Relaxed structures: TaMoS4

In TaMoS4, one S atom in 36 (next to 3 Mo) was replaced by P, As or I. All runs used one cell of 54 atoms, in which the atoms and the lattice relaxed.

P substituting for S (next to 3 Mo) in TaMoS4 (P-6m2), 1 in 36, relaxed in PBE+D3(BJ):
{"group": "P3m1", "cell": {"a": 9.696, "c": 11.954}, "sites": [["Mo", "3d", 0.1105, 0.5553, 0.0002], ["Mo", "3d", 0.1114, 0.2228, 0.001], ["Mo", "3d", 0.4453, 0.2227, 0.0008], ["P", "1a", 0, 0, 0.1306], ["S", "1a", 0, 0, 0.8732], ["S", "1b", "1/3", "2/3", 0.1281], ["S", "1b", "1/3", "2/3", 0.8722], ["S", "1c", "2/3", "1/3", 0.1292], ["S", "1c", "2/3", "1/3", 0.8722], ["S", "3d", 0.1104, 0.2208, 0.3659], ["S", "3d", 0.1108, 0.5554, 0.3664], ["S", "3d", 0.1108, 0.5554, 0.632], ["S", "3d", 0.1111, 0.2223, 0.633], ["S", "3d", 0.4443, 0.2222, 0.3665], ["S", "3d", 0.4444, 0.2222, 0.632], ["S", "6e", 0.3338, 0.0004, 0.1288], ["S", "6e", 0.3342, 0.0011, 0.8723], ["Ta", "1a", 0, 0, 0.5009], ["Ta", "1b", "1/3", "2/3", 0.4992], ["Ta", "1c", "2/3", "1/3", 0.4992], ["Ta", "6e", 0.0007, 0.333, 0.4992]]}

As substituting for S (next to 3 Mo) in TaMoS4 (P-6m2), 1 in 36, relaxed in PBE+D3(BJ):
{"group": "P3m1", "cell": {"a": 9.701, "c": 11.966}, "sites": [["As", "1a", 0, 0, 0.1431], ["Mo", "3d", 0.1105, 0.5553, 0.9992], ["Mo", "3d", 0.1125, 0.225, 0.9999], ["Mo", "3d", 0.4452, 0.2226, 0.9999], ["S", "1a", 0, 0, 0.8753], ["S", "1b", "1/3", "2/3", 0.1269], ["S", "1b", "1/3", "2/3", 0.8715], ["S", "1c", "2/3", "1/3", 0.128], ["S", "1c", "2/3", "1/3", 0.8717], ["S", "3d", 0.1104, 0.2209, 0.3672], ["S", "3d", 0.1108, 0.5554, 0.3666], ["S", "3d", 0.1112, 0.5556, 0.6321], ["S", "3d", 0.1114, 0.2228, 0.6331], ["S", "3d", 0.4443, 0.2222, 0.3666], ["S", "3d", 0.4445, 0.2223, 0.6323], ["S", "6e", 0.334, 0.0002, 0.1278], ["S", "6e", 0.3344, 0.0011, 0.8715], ["Ta", "1a", 0, 0, 0.502], ["Ta", "1b", "1/3", "2/3", 0.4992], ["Ta", "1c", "2/3", "1/3", 0.4994], ["Ta", "6e", 0, 0.3332, 0.4994]]}

I substituting for S (next to 3 Mo) in TaMoS4 (P-6m2), 1 in 36, relaxed in PBE+D3(BJ):
{"group": "P3m1", "cell": {"a": 9.703, "c": 12.114}, "sites": [["I", "1a", 0, 0, 0.158], ["Mo", "3d", 0.1114, 0.5557, 0.9964], ["Mo", "3d", 0.1143, 0.2286, 0.9984], ["Mo", "3d", 0.444, 0.222, 0.9968], ["S", "1a", 0, 0, 0.8768], ["S", "1b", "1/3", "2/3", 0.1239], ["S", "1b", "1/3", "2/3", 0.8688], ["S", "1c", "2/3", "1/3", 0.1241], ["S", "1c", "2/3", "1/3", 0.8699], ["S", "3d", 0.1121, 0.2242, 0.6312], ["S", "3d", 0.1121, 0.2242, 0.3734], ["S", "3d", 0.1121, 0.5561, 0.3686], ["S", "3d", 0.1131, 0.5565, 0.6336], ["S", "3d", 0.4438, 0.2219, 0.3691], ["S", "3d", 0.4448, 0.2224, 0.633], ["S", "6e", 0, 0.3373, 0.1244], ["S", "6e", 0.0005, 0.3333, 0.8693], ["Ta", "1a", 0, 0, 0.5035], ["Ta", "1b", "1/3", "2/3", 0.5007], ["Ta", "1c", "2/3", "1/3", 0.5006], ["Ta", "6e", 0.3389, 0.0024, 0.5017]]}
